Relaxed structures: HfTiMo2N2

One point defect at a time was put into HfTiMo2N2: Hf-on-Ti antisite; Hf vacancy; Ti-on-Hf antisite. The perfect cell has 24 atoms. Its lattice was held, and the atoms relaxed.

A neutral Hf-on-Ti antisite in HfTiMo2N2 (Pm), 24-atom cell, relaxed in r2SCAN:
24
Lattice="-4.7333 0 5.2551 4.8457 0 5.3696 4.7895 5.9994 0.0572" pbc="T T T"
Mo 3.565 4.5 0.871
Hf 1.141 2.99 1.817
Hf 1.131 0.001 1.853
N 2.462 1.499 2.704
N 2.486 4.5 2.656
Mo -1.123 0.008 3.51
Mo 3.666 2.991 3.567
Ti 1.3 1.482 4.498
Hf 1.336 4.5 4.507
Ti 6.097 4.5 4.56
N 4.809 0.041 5.325
N 0.019 2.959 5.268
N 4.837 3.006 5.294
N 4.837 5.993 5.294
Mo -1.175 1.483 6.125
Mo 3.614 1.516 6.182
Mo 3.646 4.5 6.207
Hf 1.197 0.01 7.129
Hf 1.187 2.998 7.166
N 2.518 1.5 8.016
N 2.523 4.5 8.027
Mo -1.092 0.009 8.841
Mo 3.697 2.991 8.898
Ti 1.356 1.517 9.81

A neutral Hf-on-Ti antisite in HfTiMo2N2 (Pm), 24-atom cell, relaxed in PBEsol:
24
Lattice="-4.707 0 5.2052 4.8295 0 5.3283 4.7683 5.9665 0.0616" pbc="T T T"
Mo 3.555 4.475 0.861
Hf 1.131 0.002 1.838
Hf 1.142 2.974 1.801
N 2.493 4.475 2.636
N 2.463 1.492 2.687
Mo -1.121 0.008 3.478
Mo 3.647 2.975 3.54
Ti 1.293 1.475 4.457
Hf 1.332 4.475 4.467
Ti 6.068 4.475 4.523
N 0.017 2.942 5.225
N 4.785 0.041 5.287
N 4.812 2.99 5.256
N 4.812 5.96 5.256
Mo -1.159 1.473 6.072
Mo 3.609 1.51 6.134
Mo 3.641 4.475 6.159
Hf 1.204 0.009 7.068
Hf 1.192 2.981 7.104
N 2.524 1.492 7.954
N 2.527 4.475 7.964
Mo -1.085 0.009 8.764
Mo 3.683 2.975 8.826
Ti 1.354 1.508 9.724

A neutral Hf vacancy in HfTiMo2N2 (Pm), 24-atom cell, relaxed in r2SCAN:
23
Lattice="-4.7333 0 5.2551 4.8457 0 5.3696 4.7895 5.9994 0.0572" pbc="T T T"
Mo 3.582 4.483 0.914
Hf 1.14 0 1.806
Hf 1.173 3.084 1.844
N 2.42 1.517 2.703
N 2.465 4.494 2.705
Mo -1.18 0 3.446
Mo 3.697 2.96 3.588
Ti 1.294 1.444 4.515
Ti 1.325 4.486 4.454
Ti 6.084 4.556 4.572
N 0.023 0 5.212
N 0.071 2.992 5.273
N 4.861 3.008 5.33
Mo -1.186 1.465 6.106
Mo 3.638 1.516 6.226
Mo 3.604 4.535 6.164
Hf 1.229 2.916 7.156
N 2.521 1.505 8.017
N 2.476 4.482 8.016
Mo 3.753 3.039 8.9
Mo -1.221 0 8.97
Ti 1.381 1.513 9.766
N 0.161 0 10.5

A neutral Hf vacancy in HfTiMo2N2 (Pm), 24-atom cell, relaxed in PBEsol:
23
Lattice="-4.707 0 5.2052 4.8295 0 5.3283 4.7683 5.9665 0.0616" pbc="T T T"
Mo 3.574 4.465 0.906
Hf 1.143 0 1.793
Hf 1.17 3.064 1.827
N 2.427 1.508 2.686
N 2.46 4.479 2.682
Mo -1.175 0 3.428
Mo 3.671 2.952 3.561
Ti 1.317 4.467 4.415
Ti 1.286 1.441 4.477
Ti 6.054 4.526 4.539
N 0.029 0 5.182
N 0.065 2.98 5.224
N 4.833 2.987 5.285
Mo -1.161 1.462 6.057
Mo 3.607 4.505 6.119
Mo 3.635 1.501 6.173
Hf 1.231 2.902 7.094
N 2.522 1.487 7.949
N 2.489 4.459 7.953
Mo 3.732 3.014 8.827
Mo -1.191 0 8.865
Ti 1.378 1.5 9.681
N 0.148 0 10.42

A neutral Ti-on-Hf antisite in HfTiMo2N2 (Pm), 24-atom cell, relaxed in r2SCAN:
24
Lattice="-4.7333 0 5.2551 4.8457 0 5.3696 4.7895 5.9994 0.0572" pbc="T T T"
Mo 3.558 4.512 0.869
Hf 1.144 0 1.829
Hf 1.136 3.025 1.834
N 2.459 1.506 2.71
N 2.432 4.54 2.683
Mo -1.15 0 3.527
Mo 3.637 3.016 3.588
Ti 1.309 1.482 4.513
Ti 1.293 4.496 4.485
Ti 6.099 4.517 4.57
N 0.049 2.998 5.243
N 0.07 0 5.284
N 4.838 3.001 5.301
Mo -1.143 1.491 6.147
Mo 3.614 1.487 6.182
Mo 3.646 4.508 6.205
Ti 1.225 0 7.142
Hf 1.192 2.974 7.146
N 2.488 1.459 7.995
N 2.515 4.493 8.022
Mo -1.057 0 8.811
Mo 3.693 2.984 8.901
Ti 1.349 1.503 9.797
N 0.113 0 10.542

A neutral Ti-on-Hf antisite in HfTiMo2N2 (Pm), 24-atom cell, relaxed in PBEsol:
24
Lattice="-4.707 0 5.2052 4.8295 0 5.3283 4.7683 5.9665 0.0616" pbc="T T T"
Mo 3.549 4.486 0.865
Hf 1.144 0 1.812
Hf 1.137 3.007 1.817
N 2.46 1.498 2.692
N 2.434 4.515 2.665
Mo -1.147 0 3.5
Mo 3.617 3.001 3.56
Ti 1.285 4.474 4.443
Ti 1.302 1.476 4.471
Ti 6.071 4.491 4.533
N 0.073 0 5.245
N 0.046 2.982 5.199
N 4.814 2.984 5.261
Mo -1.126 1.483 6.094
Mo 3.611 1.48 6.132
Mo 3.643 4.483 6.155
Ti 1.235 0 7.079
Hf 1.198 2.959 7.084
N 2.495 1.451 7.932
N 2.521 4.468 7.959
Mo -1.051 0 8.733
Mo 3.678 2.965 8.827
Ti 1.346 1.493 9.709
N 0.112 0 10.455
